Relaxed structures: Sr2TiNbO6

A uniaxial stress strained Sr2TiNbO6 along [100]. Positive strain is tensile. The atoms and the rest of the lattice relaxed, so that the only stress is the imposed one.

Sr2TiNbO6 (I4/m), -2% uniaxial strain along [100], relaxed in r2SCAN (VASP):
{"group": "C2/m", "cell": {"a": 7.877, "b": 8.015, "c": 5.499, "beta": 134.25}, "sites": [["Nb", "2b", 0, 0.5, 0], ["O", "4g", 0, 0.2489, 0], ["O", "4i", 0.2212, 0, 0.9443], ["O", "4i", 0.2242, 0.5, 0.5041], ["Sr", "4h", 0, 0.2493, 0.5], ["Ti", "2a", 0, 0, 0]]}

Sr2TiNbO6 (I4/m), -2% uniaxial strain along [100], relaxed in PBEsol (VASP):
{"group": "C2/m", "cell": {"a": 7.833, "b": 7.98, "c": 5.466, "beta": 134.23}, "sites": [["Nb", "2b", 0, 0.5, 0], ["O", "4g", 0, 0.2487, 0], ["O", "4i", 0.2178, 0, 0.9379], ["O", "4i", 0.2213, 0.5, 0.5047], ["Sr", "4h", 0, 0.2493, 0.5], ["Ti", "2a", 0, 0, 0]]}

Sr2TiNbO6 (I4/m), -1% uniaxial strain along [100], relaxed in r2SCAN (VASP):
{"group": "C2/m", "cell": {"a": 7.906, "b": 7.995, "c": 5.555, "beta": 134.63}, "sites": [["Nb", "2b", 0, 0.5, 0], ["O", "4g", 0, 0.2488, 0], ["O", "4i", 0.2232, 0, 0.9489], ["O", "4i", 0.2261, 0.5, 0.5034], ["Sr", "4h", 0, 0.2496, 0.5], ["Ti", "2a", 0, 0, 0]]}

Sr2TiNbO6 (I4/m), -1% uniaxial strain along [100], relaxed in PBEsol (VASP):
{"group": "C2/m", "cell": {"a": 7.861, "b": 7.961, "c": 5.521, "beta": 134.61}, "sites": [["Nb", "2b", 0, 0.5, 0], ["O", "4g", 0, 0.2486, 0], ["O", "4i", 0.2198, 0, 0.9423], ["O", "4i", 0.2231, 0.5, 0.5039], ["Sr", "4h", 0, 0.2496, 0.5], ["Ti", "2a", 0, 0, 0]]}

Sr2TiNbO6 (I4/m), +1% uniaxial strain along [100], relaxed in r2SCAN (VASP):
{"group": "C2/m", "cell": {"a": 7.964, "b": 7.957, "c": 5.596, "beta": 134.63}, "sites": [["Nb", "2b", 0, 0.5, 0], ["O", "4g", 0, 0.2486, 0], ["O", "4i", 0.229, 0, 0.9602], ["O", "4i", 0.2315, 0.5, 0.5028], ["Sr", "4h", 0, 0.2497, 0.5], ["Ti", "2a", 0, 0, 0]]}

Sr2TiNbO6 (I4/m), +1% uniaxial strain along [100], relaxed in PBEsol (VASP):
{"group": "C2/m", "cell": {"a": 7.916, "b": 7.926, "c": 5.563, "beta": 134.64}, "sites": [["Nb", "2b", 0, 0.5, 0], ["O", "4g", 0, 0.2484, 0], ["O", "4i", 0.2245, 0, 0.9514], ["O", "4i", 0.2273, 0.5, 0.5033], ["Sr", "4h", 0, 0.2497, 0.5], ["Ti", "2a", 0, 0, 0]]}

Sr2TiNbO6 (I4/m), +2% uniaxial strain along [100], relaxed in r2SCAN (VASP):
{"group": "C2/m", "cell": {"a": 7.993, "b": 7.939, "c": 5.581, "beta": 134.27}, "sites": [["Nb", "2b", 0, 0.5, 0], ["O", "4g", 0, 0.2485, 0], ["O", "4i", 0.2323, 0, 0.9661], ["O", "4i", 0.2344, 0.5, 0.5028], ["Sr", "4h", 0, 0.2493, 0.5], ["Ti", "2a", 0, 0, 0]]}

Sr2TiNbO6 (I4/m), +2% uniaxial strain along [100], relaxed in PBEsol (VASP):
{"group": "C2/m", "cell": {"a": 7.944, "b": 7.91, "c": 5.547, "beta": 134.27}, "sites": [["Nb", "2b", 0, 0.5, 0], ["O", "4g", 0, 0.2483, 0], ["O", "4i", 0.2273, 0, 0.9564], ["O", "4i", 0.2299, 0.5, 0.5034], ["Sr", "4h", 0, 0.2493, 0.5], ["Ti", "2a", 0, 0, 0]]}

Sr2TiNbO6 (I4/m), +2% uniaxial strain along [100], other dimensions held, relaxed in r2SCAN (VASP):
{"group": "C2/m", "cell": {"a": 8.015, "b": 7.976, "c": 5.611, "beta": 134.43}, "sites": [["Nb", "2b", 0, 0.5, 0], ["O", "4g", 0, 0.2487, 0], ["O", "4i", 0.233, 0, 0.4985], ["O", "4i", 0.2349, 0.5, 0.9673], ["Sr", "4h", 0, 0.2495, 0.5], ["Ti", "2a", 0, 0, 0]]}

Sr2TiNbO6 (I4/m), +2% uniaxial strain along [100], other dimensions held, relaxed in PBEsol (VASP):
{"group": "C2/m", "cell": {"a": 7.966, "b": 7.945, "c": 5.577, "beta": 134.43}, "sites": [["Nb", "2b", 0, 0.5, 0], ["O", "4g", 0, 0.2485, 0], ["O", "4i", 0.2283, 0, 0.4982], ["O", "4i", 0.2307, 0.5, 0.9583], ["Sr", "4h", 0, 0.2494, 0.5], ["Ti", "2a", 0, 0, 0]]}
